Relaxed structures: RbKMgCl4

In RbKMgCl4, one Mg atom in 5 was replaced by Cd, Sb or Bi. All runs used one cell of 35 atoms, in which the atoms and the lattice relaxed.

RbKMgCl4 (I4mm), relaxed in HSE06:
{"group": "I4mm", "cell": {"a": 5.0, "c": 15.994}, "sites": [["Cl", "2a", 0, 0, 0.201], ["Cl", "2a", 0, 0, 0.5136], ["Cl", "4b", 0, 0.5, 0.3546], ["K", "2a", 0, 0, 0.7155], ["Mg", "2a", 0, 0, 0.3566], ["Rb", "2a", 0, 0, 0]]}

RbKMgCl4 (I4mm), relaxed in PBEsol:
{"group": "I4mm", "cell": {"a": 4.946, "c": 15.762}, "sites": [["Cl", "2a", 0, 0, 0.1997], ["Cl", "2a", 0, 0, 0.5152], ["Cl", "4b", 0, 0.5, 0.3546], ["K", "2a", 0, 0, 0.7158], ["Mg", "2a", 0, 0, 0.3569], ["Rb", "2a", 0, 0, 0.9992]]}

Cd substituting for Mg in RbKMgCl4 (I4mm), 1 in 5, relaxed in HSE06:
{"group": "I4", "cell": {"a": 11.296, "c": 15.987}, "sites": [["Cd", "2a", 0, 0, 0.957], ["Cl", "2a", 0, 0, 0.1191], ["Cl", "2a", 0, 0, 0.7959], ["Cl", "4b", 0, 0.5, 0.4549], ["Cl", "8c", 0.0931, 0.298, 0.301], ["Cl", "8c", 0.097, 0.2998, 0.6138], ["Cl", "8c", 0.101, 0.8014, 0.4555], ["Cl", "8c", 0.1039, 0.7926, 0.9533], ["K", "2a", 0, 0, 0.318], ["K", "8c", 0.1011, 0.3037, 0.8156], ["Mg", "8c", 0.0957, 0.2989, 0.4568], ["Rb", "2a", 0, 0, 0.598], ["Rb", "8c", 0.1005, 0.3008, 0.0996]]}

Cd substituting for Mg in RbKMgCl4 (I4mm), 1 in 5, relaxed in PBEsol:
{"group": "I4", "cell": {"a": 11.166, "c": 15.75}, "sites": [["Cd", "2a", 0, 0, 0.4426], ["Cl", "2a", 0, 0, 0.2797], ["Cl", "2a", 0, 0, 0.6048], ["Cl", "4b", 0, 0.5, 0.4448], ["Cl", "8c", 0.0929, 0.7016, 0.1003], ["Cl", "8c", 0.0968, 0.7004, 0.7846], ["Cl", "8c", 0.1013, 0.1986, 0.9447], ["Cl", "8c", 0.1036, 0.2069, 0.4468], ["K", "2a", 0, 0, 0.0816], ["K", "8c", 0.1006, 0.6967, 0.5841], ["Mg", "8c", 0.0956, 0.701, 0.943], ["Rb", "2a", 0, 0, 0.8027], ["Rb", "8c", 0.1004, 0.6996, 0.3013]]}

Cd substituting for Mg in RbKMgCl4 (I4mm), 1 in 5, relaxed in r2SCAN:
{"group": "I4", "cell": {"a": 11.211, "c": 15.935}, "sites": [["Cd", "2a", 0, 0, 0.9574], ["Cl", "2a", 0, 0, 0.1205], ["Cl", "2a", 0, 0, 0.7951], ["Cl", "4b", 0, 0.5, 0.4547], ["Cl", "8c", 0.0937, 0.2978, 0.3002], ["Cl", "8c", 0.0972, 0.2999, 0.6149], ["Cl", "8c", 0.1011, 0.8013, 0.4555], ["Cl", "8c", 0.1036, 0.7928, 0.9533], ["K", "2a", 0, 0, 0.3182], ["K", "8c", 0.1011, 0.3027, 0.8156], ["Mg", "8c", 0.0956, 0.2989, 0.4568], ["Rb", "2a", 0, 0, 0.5977], ["Rb", "8c", 0.1003, 0.3003, 0.0993]]}

Sb substituting for Mg in RbKMgCl4 (I4mm), 1 in 5, spin-polarized, relaxed in HSE06:
35
Lattice="-5.3716 10.2676 0.0006 10.3683 4.9482 0.0212 2.4851 7.601 -7.9323" pbc="T T T"
Rb 2.331 12.744 -7.9
Rb 7.788 17.566 -7.893
Cl 10.5 15.216 -7.638
Cl -0.089 17.782 -6.327
Cl 5.161 17.756 -5.93
Cl 8.031 10 -5.777
Cl 7.465 15.023 -5.821
Cl 2.363 15.348 -5.819
Sb 4.832 10 -5.725
Mg 10.442 10.081 -5.691
Mg -0.215 15.24 -5.748
Mg 4.973 15.237 -5.732
Cl -2.754 15.452 -5.689
Cl 10.343 12.599 -5.36
Cl 4.789 12.734 -5.296
Mg -0.287 10.203 -5.193
Cl -0.376 12.812 -5.242
Cl 1.911 10.345 -4.175
K 7.917 7.583 -3.671
K 7.68 12.354 -3.473
K -3.114 12.66 -3.523
K 2.614 7.345 -3.36
K 2.291 13.313 -3.374
Cl 5.333 5.463 -3.313
Cl 4.766 15.535 -3.268
Cl 5.365 9.483 -3.173
Cl 10.439 9.793 -3.215
Cl -1.301 10.133 -2.953
Cl 2.309 2.878 -0.403
Cl -2.726 7.266 -0.256
Cl 2.431 7.402 -0.262
Rb 0.308 10.199 -0.255
Cl 2.607 12.949 -0.283
Rb 5.214 4.969 0.005
Rb 10.224 5.08 -0.016

Sb substituting for Mg in RbKMgCl4 (I4mm), 1 in 5, spin-polarized, relaxed in PBEsol:
35
Lattice="-5.3045 10.151 0.0006 10.1653 4.8537 0.0351 2.4088 7.491 -7.8183" pbc="T T T"
Rb 2.255 12.567 -7.764
Rb 7.612 17.272 -7.766
Cl 10.26 14.978 -7.557
Cl -0.098 17.53 -6.304
Cl 5.026 17.519 -5.83
Cl 7.787 9.844 -5.654
Cl 7.301 14.782 -5.713
Mg -0.256 15.062 -5.693
Cl 2.286 15.156 -5.743
Sb 4.652 9.83 -5.626
Mg 10.199 9.918 -5.591
Mg 4.829 15.019 -5.632
Cl -2.755 15.263 -5.637
Cl 10.122 12.413 -5.255
Cl 4.632 12.538 -5.188
Cl -0.402 12.64 -5.186
Mg -0.316 10.079 -5.124
Cl 1.882 10.231 -4.087
K 7.743 7.457 -3.585
K -3.087 12.523 -3.468
K 7.48 12.188 -3.421
Cl 5.212 5.37 -3.253
K 2.548 7.23 -3.318
K 2.178 13.175 -3.311
Cl 4.632 15.321 -3.179
Cl 5.177 9.246 -3.096
Cl 10.221 9.63 -3.128
Cl -1.312 10.026 -2.878
Cl 2.275 2.868 -0.403
Cl -2.678 7.154 -0.305
Cl 2.4 7.294 -0.267
Rb 0.318 10.078 -0.251
Cl 2.47 12.802 -0.277
Rb 5.076 4.873 0.021
Rb 10.024 5.002 0.016

Sb substituting for Mg in RbKMgCl4 (I4mm), 1 in 5, spin-polarized, relaxed in r2SCAN:
35
Lattice="-5.3309 10.2186 -0.0129 10.2298 4.8932 0.0533 2.4126 7.547 -7.8812" pbc="T T T"
Rb 7.554 12.477 -7.849
Rb 2.259 12.65 -7.82
Rb 7.608 17.446 -7.835
Cl 10.322 15.071 -7.612
Cl -0.1 17.658 -6.292
Cl 7.339 14.924 -5.761
Cl 2.293 15.261 -5.779
Cl 5.025 17.646 -5.848
Sb 4.672 9.904 -5.684
Cl 7.855 9.919 -5.709
Mg 4.857 15.136 -5.676
Mg -0.256 15.154 -5.732
Cl -2.77 15.347 -5.668
Mg 10.261 9.993 -5.621
Cl 10.179 12.503 -5.305
Cl 4.67 12.644 -5.262
Cl -0.39 12.722 -5.261
Mg -0.342 10.141 -5.167
Cl 1.84 10.296 -4.086
K 7.786 7.517 -3.582
K -3.098 12.631 -3.523
K 7.509 12.244 -3.438
Cl 5.224 5.392 -3.263
K 2.548 7.286 -3.341
K 2.204 13.259 -3.334
Cl 4.668 15.421 -3.209
Cl 5.223 9.377 -3.128
Cl 10.263 9.732 -3.136
Cl -1.366 10.084 -2.917
Cl 2.311 2.851 -0.418
Cl -2.693 7.245 -0.3
Cl 2.425 7.365 -0.266
Rb 0.312 10.143 -0.278
Cl 2.552 12.846 -0.279
Rb 10.14 5.01 0.012

Bi substituting for Mg in RbKMgCl4 (I4mm), 1 in 5, spin-polarized, relaxed in HSE06:
35
Lattice="-4.9537 10.3435 -0.0187 10.3042 5.3734 0.0102 2.6632 7.8672 -7.9752" pbc="T T T"
Rb 7.749 18.137 -7.955
Cl 5.4 15.399 -7.699
Cl 2.588 10.269 -6.428
Cl -2.331 15.387 -5.999
Cl 10.498 13.194 -5.878
Cl 5.214 18.452 -5.872
Cl 5.156 7.543 -5.809
Mg 0.098 10.399 -5.831
Mg 10.405 10.599 -5.775
Bi 5.149 10.768 -5.762
Cl 0.301 12.938 -5.758
Mg 0.271 15.473 -5.76
Cl 2.797 15.551 -5.418
Cl 7.901 10.802 -5.315
Cl 7.961 15.924 -5.308
Mg 5.356 15.817 -5.243
Cl 5.508 13.613 -4.213
K 2.707 7.663 -3.737
K -2.479 13.276 -3.573
K 7.517 7.859 -3.51
Cl 0.562 10.227 -3.379
K 2.449 12.938 -3.387
K 8.492 13.3 -3.406
Cl 0.404 5.433 -3.319
Cl -0.015 15.466 -3.286
Cl 4.531 10.233 -3.155
Cl 5.293 16.816 -2.998
Cl 3.018 2.856 -0.453
Cl -2.185 7.613 -0.313
Cl 7.326 7.935 -0.29
Cl 2.549 13.117 -0.282
Rb 5.361 15.247 -0.274
Rb 0.177 5.342 -0.072
Rb 5.243 5.359 -0.004
Rb 0.119 10.33 -0.037

Bi substituting for Mg in RbKMgCl4 (I4mm), 1 in 5, spin-polarized, relaxed in PBEsol:
35
Lattice="-4.8695 10.1001 -0.0294 10.2193 5.2902 0.0076 2.661 7.7111 -7.8778" pbc="T T T"
Rb 7.883 12.948 -7.87
Rb 7.688 17.738 -7.874
Cl 5.389 15.041 -7.652
Cl 2.588 9.975 -6.401
Cl -2.24 15.027 -5.926
Mg 0.144 10.17 -5.795
Cl 10.459 12.929 -5.821
Cl 5.21 18.026 -5.814
Cl 5.147 7.488 -5.682
Mg 10.334 10.399 -5.704
Cl 0.35 12.66 -5.746
Mg 0.328 15.172 -5.693
Bi 5.061 10.676 -5.648
Cl 7.862 10.607 -5.276
Cl 2.839 15.206 -5.339
Cl 7.927 15.578 -5.294
Mg 5.367 15.478 -5.207
Cl 5.551 13.273 -4.12
K 2.695 7.505 -3.678
K 7.544 7.766 -3.501
K -2.374 12.951 -3.531
K 2.416 12.69 -3.357
K 8.512 13.044 -3.368
Cl 0.42 5.293 -3.256
Cl 0.555 10.033 -3.335
Cl 0.033 15.106 -3.234
Cl 4.333 10.111 -3.087
Cl 5.34 16.451 -2.954
Cl 2.979 2.824 -0.427
Cl 7.278 7.769 -0.351
Cl -2.101 7.518 -0.319
Cl 2.584 12.8 -0.312
Rb 5.376 14.878 -0.29
Rb 0.196 5.211 -0.071
Rb 0.117 10.19 -0.029

Bi substituting for Mg in RbKMgCl4 (I4mm), 1 in 5, spin-polarized, relaxed in r2SCAN:
35
Lattice="-4.9021 10.167 -0.0456 10.2797 5.3214 -0.001 2.6751 7.7727 -7.9604" pbc="T T T"
Rb 7.919 13.051 -7.957
Rb 7.788 17.918 -7.979
Cl 5.395 15.158 -7.753
Cl 2.599 10.06 -6.394
Cl -2.26 15.17 -5.974
Cl 10.508 13.024 -5.878
Cl 5.268 18.162 -5.901
Cl 5.169 7.512 -5.782
Mg 0.129 10.241 -5.845
Mg 10.402 10.477 -5.771
Cl 0.324 12.748 -5.776
Mg 0.319 15.27 -5.767
Bi 5.111 10.736 -5.743
Cl 7.916 10.68 -5.365
Cl 2.843 15.318 -5.441
Cl 7.963 15.673 -5.39
Mg 5.382 15.609 -5.279
Cl 5.562 13.412 -4.174
K 2.713 7.564 -3.7
K -2.376 13.036 -3.599
K 7.527 7.825 -3.538
Cl 0.54 10.114 -3.367
K 2.452 12.776 -3.405
K 8.538 13.128 -3.411
Cl 0.407 5.331 -3.299
Cl 0.057 15.243 -3.285
Cl 4.453 10.154 -3.141
Cl 5.344 16.602 -3.017
Cl 2.974 2.81 -0.459
Cl -2.171 7.492 -0.337
Cl 7.364 7.823 -0.349
Cl 2.615 12.883 -0.331
Rb 5.395 15.002 -0.329
Rb 0.163 5.187 -0.1
Rb 0.146 10.191 -0.046
